Relaxed structures: InGaAl2Sb4

The Al and Ga atoms of InGaAl2Sb4 were arranged in different patterns on the sites that they share. All patterns used one cell of 16 atoms with 6 of these sites, and the atoms and the lattice relaxed.

InGaAl2Sb4 (P3m1), P3m1 order with 20% unlike pairs, relaxed in PBEsol (VASP):
{"group": "P3m1", "cell": {"a": 4.404, "c": 14.495}, "sites": [["Al", "1a", 0, 0, 0.2448], ["Al", "1c", "2/3", "1/3", 0.9993], ["Ga", "1a", 0, 0, 0.7559], ["In", "1c", "2/3", "1/3", 0.4986], ["Sb", "1a", 0, 0, 0.0597], ["Sb", "1a", 0, 0, 0.5729], ["Sb", "1c", "2/3", "1/3", 0.3044], ["Sb", "1c", "2/3", "1/3", 0.8142]]}

InGaAl2Sb4 (P3m1), P3m1 order with 40% unlike pairs, relaxed in PBEsol (VASP):
{"group": "P3m1", "cell": {"a": 4.403, "c": 14.494}, "sites": [["Al", "1b", "1/3", "2/3", 0.2441], ["Al", "1b", "1/3", "2/3", 0.7567], ["Ga", "1a", 0, 0, 0], ["In", "1a", 0, 0, 0.4977], ["Sb", "1a", 0, 0, 0.3036], ["Sb", "1a", 0, 0, 0.8162], ["Sb", "1b", "1/3", "2/3", 0.059], ["Sb", "1b", "1/3", "2/3", 0.5725]]}

InGaAl2Sb4 (P3m1), P3m1 order with 30% unlike pairs, relaxed in PBEsol (VASP):
{"group": "P3m1", "cell": {"a": 4.404, "c": 28.988}, "sites": [["Al", "1a", 0, 0, 0.0004], ["Al", "1b", "1/3", "2/3", 0.3779], ["Al", "1b", "1/3", "2/3", 0.6214], ["Al", "1b", "1/3", "2/3", 0.8777], ["Ga", "1a", 0, 0, 0.4998], ["Ga", "1b", "1/3", "2/3", 0.1223], ["In", "1a", 0, 0, 0.2511], ["In", "1a", 0, 0, 0.7508], ["Sb", "1a", 0, 0, 0.093], ["Sb", "1a", 0, 0, 0.3481], ["Sb", "1a", 0, 0, 0.5918], ["Sb", "1a", 0, 0, 0.8479], ["Sb", "1b", "1/3", "2/3", 0.2137], ["Sb", "1b", "1/3", "2/3", 0.4705], ["Sb", "1b", "1/3", "2/3", 0.7135], ["Sb", "1b", "1/3", "2/3", 0.9702]]}

InGaAl2Sb4 (P3m1), P3m1 order with 10% unlike pairs, relaxed in PBEsol (VASP):
{"group": "P3m1", "cell": {"a": 4.404, "c": 28.961}, "sites": [["Al", "1a", 0, 0, 0.9999], ["Al", "1b", "1/3", "2/3", 0.1225], ["Al", "1b", "1/3", "2/3", 0.3786], ["Al", "1b", "1/3", "2/3", 0.877], ["Ga", "1a", 0, 0, 0.5004], ["Ga", "1b", "1/3", "2/3", 0.621], ["In", "1a", 0, 0, 0.2518], ["In", "1a", 0, 0, 0.75], ["Sb", "1a", 0, 0, 0.0924], ["Sb", "1a", 0, 0, 0.3489], ["Sb", "1a", 0, 0, 0.5924], ["Sb", "1a", 0, 0, 0.8472], ["Sb", "1b", "1/3", "2/3", 0.2145], ["Sb", "1b", "1/3", "2/3", 0.4713], ["Sb", "1b", "1/3", "2/3", 0.7127], ["Sb", "1b", "1/3", "2/3", 0.9696]]}
